Relaxed structures: RuNiSi2

The amount of Al in RuNiSi2 was varied, by putting it in place of one Si atom (site 2 of 2) in cells of 32, 16 and 8 atoms. In each cell the atoms and the lattice relaxed.

Al substituting for Si (site 2 of 2) in RuNiSi2 (Pmn21), 6.25% Al, relaxed in PBE (VASP):
32
Lattice="-6.0909 -5.4984 0.0027 6.0909 -5.4984 0.0027 0 -5.5015 6.2447" pbc="T T T"
Si -3.021 -8.59 0.369
Al 0 -8.566 0.354
Si 3.021 -8.59 0.369
Si 0 -3.082 0.358
Ni -4.543 -6.9 1.252
Ni -1.583 -6.867 1.261
Ni 1.583 -6.867 1.261
Ni 4.543 -6.9 1.252
Ru -1.558 -9.681 1.929
Ru 1.558 -9.681 1.929
Ru -1.522 -4.151 1.882
Ru 1.522 -4.151 1.882
Si 0 -11.365 2.723
Si 0 -5.891 2.708
Si -3.043 -5.865 2.776
Si 3.043 -5.865 2.776
Si -4.582 -7.92 3.489
Si -1.529 -7.915 3.48
Si 1.529 -7.915 3.48
Si 4.582 -7.92 3.489
Ni 0 -4.136 4.327
Ni -3.067 -9.605 4.388
Ni 0 -9.589 4.368
Ni 3.067 -9.605 4.388
Ru -3.041 -12.345 5.022
Ru 0 -12.293 4.964
Ru 3.041 -12.345 5.022
Ru 0 -6.854 5.003
Si -4.581 -10.639 5.884
Si -1.526 -10.618 5.866
Si 1.526 -10.618 5.866
Si 4.581 -10.639 5.884

Al substituting for Si (site 2 of 2) in RuNiSi2 (Pmn21), 12.5% Al, relaxed in PBE (VASP):
16
Lattice="6.087 0 0 3.0435 -5.5318 0.0055 -3.0435 0.0063 -6.2414" pbc="T T T"
Al 0 -3.07 -5.883
Si 3.043 -3.109 -5.876
Ni -1.609 -1.385 -4.984
Ni 1.609 -1.385 -4.984
Ru 1.548 -4.203 -4.32
Ru 4.539 -4.203 -4.32
Si 0 -0.414 -3.533
Si 3.043 -0.324 -3.472
Si 1.536 -2.437 -2.758
Si 4.551 -2.437 -2.758
Ni 3.043 -4.156 -1.903
Ni 6.087 -4.104 -1.861
Ru 3.043 -1.293 -1.271
Ru 6.087 -1.363 -1.241
Si 4.545 -5.161 -0.361
Si 7.629 -5.161 -0.361

Al substituting for Si (site 2 of 2) in RuNiSi2 (Pmn21), 25% Al, relaxed in PBE (VASP):
8
Lattice="3.0346 0 0 0 5.5957 -0.0042 0 -0.0049 6.2565" pbc="T T T"
Al 0 2.468 0.352
Ni 1.517 4.203 1.265
Ru 1.517 1.31 1.955
Si 0 5.213 2.736
Si 1.517 3.122 3.483
Ni 0 1.414 4.343
Ru 0 4.276 4.963
Si 1.517 0.356 5.913
